SmYMn4Ge4 (P4/mmm)

The starting structure is Materials Project mp-1219106.

Method
VASP relaxed the atoms and the lattice in PBE, with PBE PAW potentials (Mn_pv, Ge_d, Y_sv, Sm_3), a 520 eV cutoff, Gaussian smearing of 0.1 eV and 7×7×1 k-points along the computed cell's own vectors. The spins are collinear and spin–orbit coupling is left out, so no moment has an orbital part. An atom's moment is the part within a sphere round it, so the atoms' moments needn't add up to the cell's. In a test, such moments on V to Ni lay typically 0.2 to 0.4 μB from measured ordered moments. In a test, a search of spin orders like the one below ended with antiparallel spins for three in four known antiferromagnets, and with parallel ones for seven in eight ferromagnets.

Computing times, on virtual CPUs of a shared server
Method | k-points | Work | Runs | Total CPU time
PBE (VASP) | 7×7×1 | 1 cell of 20 atoms, relaxed | 7 | 2.4 h
A total includes any relaxation, mostly from another method's geometry, and further runs for band edges, spin states, other properties or references, whose cells and meshes can differ.

The 4f electrons of Sm are frozen in the core, as in Sm³⁺, so no computed moment includes theirs. By Hund's rules the free ion has 0.71 μB, from spin and orbit together, and a crystal's field can lower that. The PBE formation energy is against the pure elements, each relaxed by the same method, and has no fitted corrections. In a test on known compounds, such values lay typically 0.05 eV per atom from measured enthalpies, and over 0.18 in one case of ten. It doesn't show whether the crystal is stable against other compounds.

Results
Net spin moment of the 20-atom cell, without the 4f electrons of Sm: PBE gives 0.00 μB
Formation energy: PBE gives −0.477 eV/atom
Volume: PBE gives 17.07 Å³ per atom

In PBE the state given has antiparallel spins that cancel, and no gap or one of under 0.1 eV. Its spins started with sizes of 4 μB on Mn. The cell was doubled to hold this order. The crystal was first relaxed from a start with parallel spins, and two other patterns of signs were then tried at that geometry. The lower lay 10 meV per atom of Mn below the first state, so it was relaxed in its turn and is the one given. The first had parallel spins, with a net moment of 15.69 μB for this cell. An order that wasn't tried may lie lower. The relaxation kept the symmetry of the atoms and their starting spins. Any distortions of under 0.02 Å were then averaged out.

Structure
The crystal is tetragonal (P4/mmm). Its 20-atom cell in JSON:
{"lattice_angstrom": [[3.9597, 0.0, 0.0], [0.0, 3.9597, 0.0], [0.0, 0.0, 21.7798]], "species": ["Mn", "Mn", "Mn", "Mn", "Mn", "Mn", "Mn", "Mn", "Ge", "Ge", "Ge", "Ge", "Ge", "Ge", "Ge", "Ge", "Y", "Y", "Sm", "Sm"], "fractional": [[0.0, 0.5, 0.1259], [0.5, 0.0, 0.3741], [0.5, 0.0, 0.1259], [0.0, 0.5, 0.3741], [0.0, 0.5, 0.6259], [0.5, 0.0, 0.8741], [0.5, 0.0, 0.6259], [0.0, 0.5, 0.8741], [0.5, 0.5, 0.0608], [0.0, 0.0, 0.3094], [0.0, 0.0, 0.1906], [0.5, 0.5, 0.4392], [0.5, 0.5, 0.5608], [0.0, 0.0, 0.8094], [0.0, 0.0, 0.6906], [0.5, 0.5, 0.9392], [0.5, 0.5, 0.25], [0.5, 0.5, 0.75], [0.0, 0.0, 0.0], [0.0, 0.0, 0.5]]}

Spin moments in μB, without the 4f electrons of Sm, in the same order of atoms:
PBE: 2.19 2.19 2.19 2.19 −2.19 −2.19 −2.19 −2.19 −0.09 −0.09 −0.09 −0.09 0.09 0.09 0.09 0.09 −0.10 0.10 0.00 0.00